Computed properties of Au2Pb2Cl3I3 (R3)

The starting structure is that of InGeCl3 (R3c), with half of the Cl replaced by I and Ge replaced by Pb and In replaced by Au in one ordered arrangement.

The geometry is from PBEsol (GPAW, 600 eV cutoff) under symmetry constraints. Single-point runs followed with the hybrid HSE06 (VASP). Values from the machine-learned potential PET-MAD-S 1.6 follow a separate relaxation.

Computing times, on virtual CPUs of a shared server
Method | k-points | One run
PBEsol (GPAW) | 4×4×4 | 3.9 min on 2 CPUs
HSE06 (VASP) | 2×2×2 | not given
PET-MAD-S 1.6 | n/a | under 1 s on 1 CPU
One run is the wall time to compute the 10-atom cell from scratch, at fixed geometry with those k-points, plus any analysis of its bands, orbitals and charges, which differs between methods.

A machine-learned potential finds that this structure, once disturbed, distorts and gains at least 23 meV per atom. Spin-orbit coupling is left out of the properties listed below, though the crystal holds I and Pb. The formation energy's elemental references include the I2 molecule.

The crystal is trigonal, R3 (No. 146, hexagonal axes), with a = 7.651 Å, c = 22.420 Å. Its sites are Cl 9b (0.3123, 0.3275, 0.0769); I 9b (0.0344, 0.3654, 0.2366); Au 3a (0, 0, 0.2303), 3a (0, 0, 0.8962); Pb 3a (0, 0, 0.0273), 3a (0, 0, 0.4627).

Band gap (eV): PBEsol gives 0.95, HSE06 gives 1.90
Formation energy (eV/atom): PBEsol gives −0.605, PET-MAD-S 1.6 gives −0.707
Volume per atom (Å³): PBEsol gives 37.88, PET-MAD-S 1.6 gives 38.75
Harmonic-mean electron mass (m_e): PBEsol gives 0.188

In PBEsol the gap is nearly direct; the valence edge is mainly Au d and I p. Local-orbital rev-vdW-DF2 in the program CP2K has no result, as it relaxes the parent to another structure. Local-orbital PBE+D3 in the program SIESTA has no result, as its relaxation didn't settle in 14 steps.

At 0 K, PET-MAD-S 1.6 finds a vibration that is very soft or unstable.